Relaxed structures: SnSiGe2

In SnSiGe2, every Sn atom was replaced by Zr or Pb. Each began in the structure of SnSiGe2, and the atoms and the lattice relaxed within its symmetry.

SnSiGe2 (Pmm2), relaxed in r2SCAN:
{"group": "Pmm2", "cell": {"a": 4.124, "b": 4.124, "c": 11.731}, "sites": [["Ge", "1a", 0, 0, 0.0123], ["Ge", "1c", 0.5, 0, 0.1301], ["Ge", "1c", 0.5, 0, 0.6315], ["Ge", "1d", 0.5, 0.5, 0.2494], ["Si", "1b", 0, 0.5, 0.3627], ["Si", "1d", 0.5, 0.5, 0.7439], ["Sn", "1a", 0, 0, 0.4944], ["Sn", "1b", 0, 0.5, 0.8758]]}

SnSiGe2 (Pmm2), relaxed in PBEsol:
{"group": "Pmm2", "cell": {"a": 4.115, "b": 4.119, "c": 11.712}, "sites": [["Ge", "1a", 0, 0, 0.0123], ["Ge", "1c", 0.5, 0, 0.1303], ["Ge", "1c", 0.5, 0, 0.6317], ["Ge", "1d", 0.5, 0.5, 0.2495], ["Si", "1b", 0, 0.5, 0.3627], ["Si", "1d", 0.5, 0.5, 0.7437], ["Sn", "1a", 0, 0, 0.4942], ["Sn", "1b", 0, 0.5, 0.8757]]}

SnSiGe2 (Pmm2), relaxed in HSE06:
{"group": "Pmm2", "cell": {"a": 4.124, "b": 4.125, "c": 11.731}, "sites": [["Ge", "1a", 0, 0, 0.9881], ["Ge", "1b", 0, 0.5, 0.3686], ["Ge", "1b", 0, 0.5, 0.8699], ["Ge", "1d", 0.5, 0.5, 0.7504], ["Si", "1c", 0.5, 0, 0.6369], ["Si", "1d", 0.5, 0.5, 0.256], ["Sn", "1a", 0, 0, 0.5055], ["Sn", "1c", 0.5, 0, 0.1245]]}

ZrSiGe2 (Pmm2), unstable to distortion according to a learned potential, relaxed in r2SCAN:
{"group": "Pmm2", "cell": {"a": 4.135, "b": 4.197, "c": 11.874}, "sites": [["Ge", "1a", 0, 0, 0.9846], ["Ge", "1b", 0, 0.5, 0.3639], ["Ge", "1b", 0, 0.5, 0.87], ["Ge", "1d", 0.5, 0.5, 0.7508], ["Si", "1c", 0.5, 0, 0.6414], ["Si", "1d", 0.5, 0.5, 0.2614], ["Zr", "1a", 0, 0, 0.501], ["Zr", "1c", 0.5, 0, 0.1269]]}

ZrSiGe2 (Pmm2), unstable to distortion according to a learned potential, relaxed in PBEsol:
{"group": "Pmm2", "cell": {"a": 4.112, "b": 4.183, "c": 11.75}, "sites": [["Ge", "1a", 0, 0, 0.9861], ["Ge", "1b", 0, 0.5, 0.3631], ["Ge", "1b", 0, 0.5, 0.8707], ["Ge", "1d", 0.5, 0.5, 0.7496], ["Si", "1c", 0.5, 0, 0.6399], ["Si", "1d", 0.5, 0.5, 0.2621], ["Zr", "1a", 0, 0, 0.4992], ["Zr", "1c", 0.5, 0, 0.1293]]}

ZrSiGe2 (Pmm2), unstable to distortion according to a learned potential, relaxed in HSE06:
{"group": "Pmm2", "cell": {"a": 4.136, "b": 4.213, "c": 11.862}, "sites": [["Ge", "1a", 0, 0, 0.9843], ["Ge", "1b", 0, 0.5, 0.3646], ["Ge", "1b", 0, 0.5, 0.8699], ["Ge", "1d", 0.5, 0.5, 0.7508], ["Si", "1c", 0.5, 0, 0.6414], ["Si", "1d", 0.5, 0.5, 0.2606], ["Zr", "1a", 0, 0, 0.5011], ["Zr", "1c", 0.5, 0, 0.1273]]}

PbSiGe2 (Pmm2), relaxed in r2SCAN:
{"group": "Pmm2", "cell": {"a": 4.17, "b": 4.174, "c": 12.023}, "sites": [["Ge", "1a", 0, 0, 0.0179], ["Ge", "1c", 0.5, 0, 0.1317], ["Ge", "1c", 0.5, 0, 0.6339], ["Ge", "1d", 0.5, 0.5, 0.2479], ["Pb", "1a", 0, 0, 0.4922], ["Pb", "1b", 0, 0.5, 0.8775], ["Si", "1b", 0, 0.5, 0.3572], ["Si", "1d", 0.5, 0.5, 0.7417]]}

PbSiGe2 (Pmm2), relaxed in PBEsol:
{"group": "Pmm2", "cell": {"a": 4.148, "b": 4.175, "c": 12.034}, "sites": [["Ge", "1a", 0, 0, 0.018], ["Ge", "1c", 0.5, 0, 0.1322], ["Ge", "1c", 0.5, 0, 0.6345], ["Ge", "1d", 0.5, 0.5, 0.2477], ["Pb", "1a", 0, 0, 0.4914], ["Pb", "1b", 0, 0.5, 0.8781], ["Si", "1b", 0, 0.5, 0.357], ["Si", "1d", 0.5, 0.5, 0.7412]]}

PbSiGe2 (Pmm2), relaxed in HSE06:
{"group": "Pmm2", "cell": {"a": 4.173, "b": 4.174, "c": 11.974}, "sites": [["Ge", "1a", 0, 0, 0.0168], ["Ge", "1c", 0.5, 0, 0.1316], ["Ge", "1c", 0.5, 0, 0.6334], ["Ge", "1d", 0.5, 0.5, 0.2482], ["Pb", "1a", 0, 0, 0.4926], ["Pb", "1b", 0, 0.5, 0.877], ["Si", "1b", 0, 0.5, 0.3583], ["Si", "1d", 0.5, 0.5, 0.7421]]}

PbSiGe2 (Pmm2), held on the lattice of SnSiGe2, relaxed in r2SCAN:
{"group": "Pmm2", "cell": {"a": 4.125, "b": 4.131, "c": 11.705}, "sites": [["Ge", "1a", 0, 0, 0.018], ["Ge", "1c", 0.5, 0, 0.1318], ["Ge", "1c", 0.5, 0, 0.6341], ["Ge", "1d", 0.5, 0.5, 0.2478], ["Pb", "1a", 0, 0, 0.4922], ["Pb", "1b", 0, 0.5, 0.8775], ["Si", "1b", 0, 0.5, 0.3571], ["Si", "1d", 0.5, 0.5, 0.7416]]}

PbSiGe2 (Pmm2), held on the lattice of SnSiGe2, relaxed in PBEsol:
{"group": "Pmm2", "cell": {"a": 4.119, "b": 4.129, "c": 11.684}, "sites": [["Ge", "1a", 0, 0, 0.0182], ["Ge", "1c", 0.5, 0, 0.1321], ["Ge", "1c", 0.5, 0, 0.6343], ["Ge", "1d", 0.5, 0.5, 0.2478], ["Pb", "1a", 0, 0, 0.4919], ["Pb", "1b", 0, 0.5, 0.8775], ["Si", "1b", 0, 0.5, 0.3568], ["Si", "1d", 0.5, 0.5, 0.7414]]}

PbSiGe2 (Pmm2), held on the lattice of SnSiGe2, relaxed in HSE06:
{"group": "Pmm2", "cell": {"a": 4.128, "b": 4.129, "c": 11.705}, "sites": [["Ge", "1a", 0, 0, 0.9829], ["Ge", "1b", 0, 0.5, 0.3664], ["Ge", "1b", 0, 0.5, 0.8684], ["Ge", "1d", 0.5, 0.5, 0.7518], ["Pb", "1a", 0, 0, 0.5074], ["Pb", "1c", 0.5, 0, 0.123], ["Si", "1c", 0.5, 0, 0.642], ["Si", "1d", 0.5, 0.5, 0.258]]}
